Relaxed structures: NaCuS

In NaCuS, every Na atom was replaced by Li or Cs. Each began in the structure of NaCuS, and the atoms and the lattice relaxed within its symmetry.

NaCuS (P63/mmc), relaxed in WC (SIESTA):
{"group": "P6_3/mmc", "cell": {"a": 3.897, "c": 8.066}, "sites": [["Cu", "2c", "1/3", "2/3", 0.25], ["Na", "2a", 0, 0, 0], ["S", "2d", "1/3", "2/3", 0.75]]}

LiCuS (P63/mmc), relaxed in r2SCAN (VASP):
{"group": "P6_3/mmc", "cell": {"a": 3.852, "c": 6.841}, "sites": [["Cu", "2c", "1/3", "2/3", 0.25], ["Li", "2a", 0, 0, 0], ["S", "2d", "1/3", "2/3", 0.75]]}

LiCuS (P63/mmc), relaxed in PBEsol (Quantum ESPRESSO):
{"group": "P6_3/mmc", "cell": {"a": 3.827, "c": 6.755}, "sites": [["Cu", "2c", "1/3", "2/3", 0.25], ["Li", "2a", 0, 0, 0], ["S", "2d", "1/3", "2/3", 0.75]]}

LiCuS (P63/mmc), relaxed in WC (SIESTA):
{"group": "P6_3/mmc", "cell": {"a": 3.866, "c": 6.666}, "sites": [["Cu", "2c", "1/3", "2/3", 0.25], ["Li", "2a", 0, 0, 0], ["S", "2d", "1/3", "2/3", 0.75]]}

CsCuS (P63/mmc), relaxed in PBEsol (Quantum ESPRESSO):
{"group": "P6_3/mmc", "cell": {"a": 3.957, "c": 10.686}, "sites": [["Cs", "2a", 0, 0, 0], ["Cu", "2c", "1/3", "2/3", 0.25], ["S", "2d", "1/3", "2/3", 0.75]]}

CsCuS (P63/mmc), relaxed in WC (SIESTA):
{"group": "P6_3/mmc", "cell": {"a": 3.996, "c": 10.604}, "sites": [["Cs", "2a", 0, 0, 0], ["Cu", "2c", "1/3", "2/3", 0.25], ["S", "2d", "1/3", "2/3", 0.75]]}
